Computed properties of HfTa3Si2Ge2 (Pm)

HfTa3Si2Ge2 was built from HfTi3Si2Ge2 (Pm; itself made from TiSi by substitution) by replacing Ti by Ta.

Method
PBE: plane-wave DFT (Quantum ESPRESSO), gave the structure
PET-MAD-S 1.6: machine-learned potential, relaxed for itself
r2SCAN: meta-GGA DFT (VASP), relaxed for itself

Computing times, on virtual CPUs of a shared server
Method | k-points | One run
PBE (Quantum ESPRESSO) | 7×10×6 | 2.6 min on 16 CPUs
r2SCAN (VASP) | 7×10×6 | not given
PET-MAD-S 1.6 | n/a | 1 s on 1 CPU
One run is the wall time to compute the 8-atom cell from scratch, at fixed geometry with those k-points, plus any analysis of its bands, orbitals and charges, which differs between methods.

The density of states is a broadened average over interpolated bands, and can be 20% or more from the value at the Fermi level itself.

Structure
data_HfTa3Si2Ge2
_symmetry_space_group_name_H-M 'Pm'
_symmetry_Int_Tables_number 6
_cell_length_a 5.084
_cell_length_b 3.96
_cell_length_c 6.56
_cell_angle_alpha 90
_cell_angle_beta 90.68
_cell_angle_gamma 90
loop_
_atom_site_label
_atom_site_fract_x
_atom_site_fract_y
_atom_site_fract_z
Si1 0.3504 0 0.6994
Si2 0.841 0.5 0.3039
Ta1 0.8355 0 0.5699
Ta2 0.3306 0.5 0.4294
Ta3 0.5661 0.5 0.9242
Ge1 0.5536 0 0.2063
Ge2 0.054 0.5 0.7914
Hf1 0.0629 0 0.0754

Properties
Property | Method and value
Formation energy (eV/atom) | PBE gives −0.315, PET-MAD-S 1.6 gives −0.397, r2SCAN gives −0.332
Volume per atom (Å³) | PBE gives 16.51, PET-MAD-S 1.6 gives 16.00, r2SCAN gives 16.24
Bulk modulus (GPa) | PET-MAD-S 1.6 gives 180
Density of states at E_F (states/eV per atom) | PBE gives 0.57, r2SCAN gives 0.50

It has no band gap in PBE, and the states at the Fermi level are mainly Ta d.

Stability
At 0 K, PET-MAD-S 1.6 finds no imaginary vibration in a supercell of 64 atoms.